Relaxed structures: In3Sb

Biaxial strain was applied to In3Sb in the (100) plane. Positive strain is tensile. The atoms and the rest of the lattice relaxed, so that the only stress is the imposed one.

In3Sb (Pmm2), relaxed in PBE (VASP):
{"group": "Pmm2", "cell": {"a": 3.213, "b": 5.476, "c": 6.432}, "sites": [["In", "1b", 0, 0.5, 0.6937], ["In", "1c", 0.5, 0, 0.4769], ["In", "1d", 0.5, 0.5, 0.1898], ["Sb", "1a", 0, 0, 0.9596]]}

In3Sb (Pmm2), relaxed in r2SCAN (VASP):
{"group": "Pmm2", "cell": {"a": 3.142, "b": 5.466, "c": 6.478}, "sites": [["In", "1b", 0, 0.5, 0.7045], ["In", "1c", 0.5, 0, 0.4763], ["In", "1d", 0.5, 0.5, 0.2106], ["Sb", "1a", 0, 0, 0.9286]]}

In3Sb (Pmm2), relaxed in PBEsol (CP2K):
{"group": "Pmm2", "cell": {"a": 3.176, "b": 5.444, "c": 6.178}, "sites": [["In", "1b", 0, 0.5, 0.6865], ["In", "1c", 0.5, 0, 0.4766], ["In", "1d", 0.5, 0.5, 0.1903], ["Sb", "1a", 0, 0, 0.9667]]}

In3Sb (Pmm2), -1.2% biaxial strain in the (100) plane, relaxed in LDA (Quantum ESPRESSO):
{"group": "Pmm2", "cell": {"a": 3.135, "b": 5.293, "c": 6.006}, "sites": [["In", "1b", 0, 0.5, 0.6836], ["In", "1c", 0.5, 0, 0.477], ["In", "1d", 0.5, 0.5, 0.1909], ["Sb", "1a", 0, 0, 0.9685]]}

In3Sb (Pmm2), -1.2% biaxial strain in the (100) plane, relaxed in PBE (VASP):
{"group": "Pmm2", "cell": {"a": 3.23, "b": 5.414, "c": 6.352}, "sites": [["In", "1b", 0, 0.5, 0.6891], ["In", "1c", 0.5, 0, 0.4772], ["In", "1d", 0.5, 0.5, 0.188], ["Sb", "1a", 0, 0, 0.9657]]}

In3Sb (Pmm2), -1.2% biaxial strain in the (100) plane, relaxed in r2SCAN (VASP):
{"group": "Pmm2", "cell": {"a": 3.16, "b": 5.4, "c": 6.402}, "sites": [["In", "1b", 0, 0.5, 0.6995], ["In", "1c", 0.5, 0, 0.4771], ["In", "1d", 0.5, 0.5, 0.2062], ["Sb", "1a", 0, 0, 0.9371]]}

In3Sb (Pmm2), -1.2% biaxial strain in the (100) plane, relaxed in PBEsol (CP2K):
{"group": "Pmm2", "cell": {"a": 3.198, "b": 5.375, "c": 6.103}, "sites": [["In", "1b", 0, 0.5, 0.6803], ["In", "1c", 0.5, 0, 0.4798], ["In", "1d", 0.5, 0.5, 0.188], ["Sb", "1a", 0, 0, 0.972]]}

In3Sb (Pmm2), -2.4% biaxial strain in the (100) plane, relaxed in LDA (Quantum ESPRESSO):
{"group": "Pmm2", "cell": {"a": 3.162, "b": 5.229, "c": 5.933}, "sites": [["In", "1b", 0, 0.5, 0.6791], ["In", "1c", 0.5, 0, 0.4806], ["In", "1d", 0.5, 0.5, 0.1878], ["Sb", "1a", 0, 0, 0.9725]]}

In3Sb (Pmm2), -2.4% biaxial strain in the (100) plane, relaxed in PBE (VASP):
{"group": "Pmm2", "cell": {"a": 3.251, "b": 5.348, "c": 6.275}, "sites": [["In", "1b", 0, 0.5, 0.6837], ["In", "1c", 0.5, 0, 0.4798], ["In", "1d", 0.5, 0.5, 0.185], ["Sb", "1a", 0, 0, 0.9716]]}

In3Sb (Pmm2), -2.4% biaxial strain in the (100) plane, relaxed in r2SCAN (VASP):
{"group": "Pmm2", "cell": {"a": 3.18, "b": 5.334, "c": 6.324}, "sites": [["In", "1b", 0, 0.5, 0.6938], ["In", "1c", 0.5, 0, 0.4779], ["In", "1d", 0.5, 0.5, 0.201], ["Sb", "1a", 0, 0, 0.9473]]}

In3Sb (Pmm2), -2.4% biaxial strain in the (100) plane, relaxed in PBEsol (CP2K):
{"group": "Pmm2", "cell": {"a": 3.227, "b": 5.31, "c": 6.029}, "sites": [["In", "1b", 0, 0.5, 0.6775], ["In", "1c", 0.5, 0, 0.4819], ["In", "1d", 0.5, 0.5, 0.1861], ["Sb", "1a", 0, 0, 0.9745]]}

In3Sb (Pmm2), -3.6% biaxial strain in the (100) plane, relaxed in LDA (Quantum ESPRESSO):
{"group": "Pmm2", "cell": {"a": 3.284, "b": 5.165, "c": 5.86}, "sites": [["In", "1b", 0, 0.5, 0.6684], ["In", "1c", 0.5, 0, 0.4925], ["In", "1d", 0.5, 0.5, 0.1711], ["Sb", "1a", 0, 0, 0.9881]]}

In3Sb (Pmm2), -3.6% biaxial strain in the (100) plane, relaxed in PBE (VASP):
{"group": "Pmm2", "cell": {"a": 3.294, "b": 5.282, "c": 6.198}, "sites": [["In", "1b", 0, 0.5, 0.6794], ["In", "1c", 0.5, 0, 0.4832], ["In", "1d", 0.5, 0.5, 0.1808], ["Sb", "1a", 0, 0, 0.9766]]}

In3Sb (Pmm2), -3.6% biaxial strain in the (100) plane, relaxed in r2SCAN (VASP) (doubtful: it relaxed to a cell whose proportions differ from the given one's by over 8%):
{"group": "Pmm2", "cell": {"a": 3.204, "b": 5.269, "c": 6.246}, "sites": [["In", "1b", 0, 0.5, 0.6868], ["In", "1c", 0.5, 0, 0.479], ["In", "1d", 0.5, 0.5, 0.1971], ["Sb", "1a", 0, 0, 0.9571]]}

In3Sb (Pmm2), -3.6% biaxial strain in the (100) plane, relaxed in PBEsol (CP2K):
{"group": "Pmm2", "cell": {"a": 3.367, "b": 5.244, "c": 5.955}, "sites": [["In", "1b", 0, 0.5, 0.6659], ["In", "1c", 0.5, 0, 0.4951], ["In", "1d", 0.5, 0.5, 0.1677], ["Sb", "1a", 0, 0, 0.9913]]}

In3Sb (Pmm2), -3.6% biaxial strain in the (100) plane, other dimensions held, relaxed in LDA (Quantum ESPRESSO):
{"group": "Pmm2", "cell": {"a": 3.111, "b": 5.165, "c": 5.86}, "sites": [["In", "1b", 0, 0.5, 0.6785], ["In", "1c", 0.5, 0, 0.4803], ["In", "1d", 0.5, 0.5, 0.1881], ["Sb", "1a", 0, 0, 0.9732]]}

In3Sb (Pmm2), -3.6% biaxial strain in the (100) plane, other dimensions held, relaxed in PBE (VASP):
{"group": "Pmm2", "cell": {"a": 3.213, "b": 5.282, "c": 6.198}, "sites": [["In", "1b", 0, 0.5, 0.6818], ["In", "1c", 0.5, 0, 0.4797], ["In", "1d", 0.5, 0.5, 0.1854], ["Sb", "1a", 0, 0, 0.9732]]}

In3Sb (Pmm2), -3.6% biaxial strain in the (100) plane, other dimensions held, relaxed in r2SCAN (VASP):
{"group": "Pmm2", "cell": {"a": 3.143, "b": 5.269, "c": 6.246}, "sites": [["In", "1b", 0, 0.5, 0.6897], ["In", "1c", 0.5, 0, 0.4768], ["In", "1d", 0.5, 0.5, 0.1981], ["Sb", "1a", 0, 0, 0.9554]]}

In3Sb (Pmm2), -3.6% biaxial strain in the (100) plane, other dimensions held, relaxed in PBEsol (CP2K):
{"group": "Pmm2", "cell": {"a": 3.177, "b": 5.244, "c": 5.955}, "sites": [["In", "1b", 0, 0.5, 0.6761], ["In", "1c", 0.5, 0, 0.4825], ["In", "1d", 0.5, 0.5, 0.1859], ["Sb", "1a", 0, 0, 0.9756]]}
